CuCN2 (Cmcm)

This crystal was built from NiCN2 (P63/mmc) by replacing Ni by Cu.

The geometry is from PBEsol (our DFT code, 420 eV cutoff) under symmetry constraints. Values from the hybrid HSE06 (our DFT code), the machine-learned potential PET-OMat-S and r2SCAN (our DFT code) follow a separate relaxation.

Computing times, on virtual CPUs of a shared AMD EPYC server
Method | k-points | One run
PBEsol (our DFT code) | 10×6×3 | 36 s on 1 CPU
r2SCAN-L (VASP) | 10×6×3 | not given
r2SCAN (our DFT code) | 10×6×3 | 34 s on 1 CPU
HSE12s (VASP) | 6×3×2 | not given
HSE06 (our DFT code) | 10×6×3 | 72 s on 6 CPUs
PET-OMat-S | n/a | under 1 s on 1 CPU
PBEsol+DMFT (w2dynamics) | 14×14×4 | not given
One run is the wall time to compute the 16-atom cell from scratch, at fixed geometry with those k-points, plus any analysis of its bands, orbitals and charges, which differs between methods. DMFT's k-points and times are for primitive cells, which can have fewer atoms, and one run covers its bands and all the iterations of its loop.

To within 0.02 Å, the relaxed crystal has the higher symmetry P63/mmc. A machine-learned potential finds that this structure, once disturbed, distorts and gains at least 20 meV per atom. In a test of crystals so near a higher symmetry, about one in twenty had stopped over 1 meV per atom short of its minimum. The formation energy's elemental references include diamond-cubic C. HSE06 tends to make a metal's bands too wide and its moments too large, so a GGA is often nearer to measurement. The density of states is a broadened average over interpolated bands, and can be 20% or more from the value at the Fermi level itself. A review of the runs doubts the band gap, density of states and formation energy from r2SCAN-L (VASP), r2SCAN (our DFT code), HSE12s (VASP) and HSE06 (our DFT code), as a missing or small moment may come from starting with too little spin, or none.

The crystal is orthorhombic (Cmcm). Its 16-atom cell in extended XYZ format, in Å:
16
Lattice="3.1378 0 0 0 5.4495 0 0 0 9.2647" pbc="T T T"
C 0 1.821 2.316
C 1.569 0.903 6.949
C 1.569 4.546 2.316
C 0 3.628 6.949
N 0 1.82 1.079
N 1.569 0.904 8.186
N 1.569 0.904 5.711
N 0 1.82 3.554
N 1.569 4.545 1.079
N 0 3.629 8.186
N 0 3.629 5.711
N 1.569 4.545 3.554
Cu 0 0 0
Cu 0 0 4.632
Cu 1.569 2.725 0
Cu 1.569 2.725 4.632

Property | PBEsol | HSE06 | PET-OMat-S | r2SCAN
Formation energy (eV/atom) | 0.360 | 0.501 | 0.308 | 0.309
Volume per atom (Å³) | 9.90 | 10.55 | 10.35 | 10.18
Density of states within 0.4 eV of E_F (states/eV per atom) | 0.54 | 0.23 | n/a | 0.49

It has no band gap in PBEsol, and the states at the Fermi level are mainly Cu d and N p. It has none in HSE06 either. Dynamical mean-field theory (PBEsol+DMFT in w2dynamics; U = 9.4 eV and J = 0.98 eV on Cu d; a static U of 6 eV on N p) describes the paramagnet at 600 K. Such results depend on U and J, and some true Mott insulators stay metals. The paramagnet is a Fermi liquid. It has a mass enhancement of 1.0 and no large unscreened d moment.

At 0 K, PBEsol finds it unstable against strain. In PBEsol it is unstable against its elements.